Relaxed structures: HfTaS2Se2

In HfTaS2Se2, one S atom in 8 (next to 3 Hf) was replaced by P, Cl or Te. All runs used one cell of 24 atoms, in which the atoms and the lattice relaxed.

HfTaS2Se2 (P3m1), relaxed in r2SCAN+D3(BJ):
{"group": "P3m1", "cell": {"a": 3.559, "c": 12.117}, "sites": [["Hf", "1a", 0, 0, 0.9949], ["S", "1b", "1/3", "2/3", 0.3774], ["S", "1b", "1/3", "2/3", 0.8752], ["Se", "1c", "2/3", "1/3", 0.1314], ["Se", "1c", "2/3", "1/3", 0.6271], ["Ta", "1a", 0, 0, 0.4939]]}

HfTaS2Se2 (P3m1), relaxed in rVV10:
{"group": "P3m1", "cell": {"a": 3.604, "c": 12.131}, "sites": [["Hf", "1a", 0, 0, 0.0057], ["S", "1b", "1/3", "2/3", 0.1265], ["S", "1b", "1/3", "2/3", 0.6243], ["Se", "1c", "2/3", "1/3", 0.3705], ["Se", "1c", "2/3", "1/3", 0.8665], ["Ta", "1a", 0, 0, 0.5065]]}

P substituting for S (next to 3 Hf) in HfTaS2Se2 (P3m1), 1 in 8, relaxed in r2SCAN+D3(BJ):
{"group": "P3m1", "cell": {"a": 7.101, "c": 12.024}, "sites": [["Hf", "1b", "1/3", "2/3", 0.0061], ["Hf", "3d", 0.329, 0.1645, 0.0086], ["P", "1a", 0, 0, 0.1327], ["S", "1a", 0, 0, 0.6221], ["S", "3d", 0.0001, 0.5, 0.622], ["S", "3d", 0.0019, 0.501, 0.1272], ["Se", "1c", "2/3", "1/3", 0.3697], ["Se", "1c", "2/3", "1/3", 0.8687], ["Se", "3d", 0.1664, 0.3327, 0.3693], ["Se", "3d", 0.1671, 0.3343, 0.8673], ["Ta", "1b", "1/3", "2/3", 0.5048], ["Ta", "3d", 0.333, 0.1665, 0.5042]]}

P substituting for S (next to 3 Hf) in HfTaS2Se2 (P3m1), 1 in 8, relaxed in rVV10:
{"group": "P3m1", "cell": {"a": 7.192, "c": 12.079}, "sites": [["Hf", "1b", "1/3", "2/3", 0.0062], ["Hf", "3d", 0.3286, 0.1643, 0.009], ["P", "1a", 0, 0, 0.1337], ["S", "1a", 0, 0, 0.6238], ["S", "3d", 0.0019, 0.5009, 0.128], ["S", "3d", 0.5, 0.0001, 0.6237], ["Se", "1c", "2/3", "1/3", 0.368], ["Se", "1c", "2/3", "1/3", 0.8668], ["Se", "3d", 0.1664, 0.3328, 0.3677], ["Se", "3d", 0.1671, 0.3343, 0.8653], ["Ta", "1b", "1/3", "2/3", 0.5058], ["Ta", "3d", 0.3329, 0.1665, 0.5049]]}

Cl substituting for S (next to 3 Hf) in HfTaS2Se2 (P3m1), 1 in 8, relaxed in r2SCAN+D3(BJ):
{"group": "P3m1", "cell": {"a": 7.094, "c": 12.185}, "sites": [["Cl", "1a", 0, 0, 0.1295], ["Hf", "1b", "1/3", "2/3", 0.0048], ["Hf", "3d", 0.3427, 0.1713, 0.0008], ["S", "1a", 0, 0, 0.6235], ["S", "3d", 0.0002, 0.5001, 0.6236], ["S", "3d", 0.501, 0.002, 0.1239], ["Se", "1c", "2/3", "1/3", 0.3745], ["Se", "1c", "2/3", "1/3", 0.8634], ["Se", "3d", 0.1657, 0.3315, 0.8688], ["Se", "3d", 0.1667, 0.3335, 0.3746], ["Ta", "1b", "1/3", "2/3", 0.5071], ["Ta", "3d", 0.3335, 0.1668, 0.5074]]}

Cl substituting for S (next to 3 Hf) in HfTaS2Se2 (P3m1), 1 in 8, relaxed in rVV10:
{"group": "P3m1", "cell": {"a": 7.185, "c": 12.197}, "sites": [["Cl", "1a", 0, 0, 0.1318], ["Hf", "1b", "1/3", "2/3", 0.0058], ["Hf", "3d", 0.3432, 0.1716, 0.0014], ["S", "1a", 0, 0, 0.6251], ["S", "3d", 0.0003, 0.5001, 0.6252], ["S", "3d", 0.501, 0.002, 0.126], ["Se", "1c", "2/3", "1/3", 0.3718], ["Se", "1c", "2/3", "1/3", 0.8612], ["Se", "3d", 0.1658, 0.3315, 0.867], ["Se", "3d", 0.1668, 0.3335, 0.3719], ["Ta", "1b", "1/3", "2/3", 0.5072], ["Ta", "3d", 0.3336, 0.1668, 0.5076]]}

Te substituting for S (next to 3 Hf) in HfTaS2Se2 (P3m1), 1 in 8, relaxed in r2SCAN+D3(BJ):
{"group": "P3m1", "cell": {"a": 7.159, "c": 12.36}, "sites": [["Hf", "1b", "1/3", "2/3", 0.9986], ["Hf", "3d", 0.3384, 0.1692, 0.996], ["S", "1a", 0, 0, 0.6231], ["S", "3d", 0.0007, 0.5004, 0.1138], ["S", "3d", 0.5008, 0.0016, 0.6245], ["Se", "1c", "2/3", "1/3", 0.3794], ["Se", "1c", "2/3", "1/3", 0.8625], ["Se", "3d", 0.1659, 0.3319, 0.865], ["Se", "3d", 0.1683, 0.3366, 0.3813], ["Ta", "1b", "1/3", "2/3", 0.5139], ["Ta", "3d", 0.3331, 0.1666, 0.5098], ["Te", "1a", 0, 0, 0.1509]]}

Te substituting for S (next to 3 Hf) in HfTaS2Se2 (P3m1), 1 in 8, relaxed in rVV10:
{"group": "P3m1", "cell": {"a": 7.245, "c": 12.39}, "sites": [["Hf", "1b", "1/3", "2/3", 0.9997], ["Hf", "3d", 0.3386, 0.1693, 0.9963], ["S", "1a", 0, 0, 0.6247], ["S", "3d", 0.0006, 0.5003, 0.1155], ["S", "3d", 0.501, 0.002, 0.6262], ["Se", "1c", "2/3", "1/3", 0.3768], ["Se", "1c", "2/3", "1/3", 0.8603], ["Se", "3d", 0.166, 0.332, 0.8631], ["Se", "3d", 0.1687, 0.3374, 0.379], ["Ta", "1b", "1/3", "2/3", 0.5152], ["Ta", "3d", 0.3327, 0.1663, 0.5099], ["Te", "1a", 0, 0, 0.1532]]}
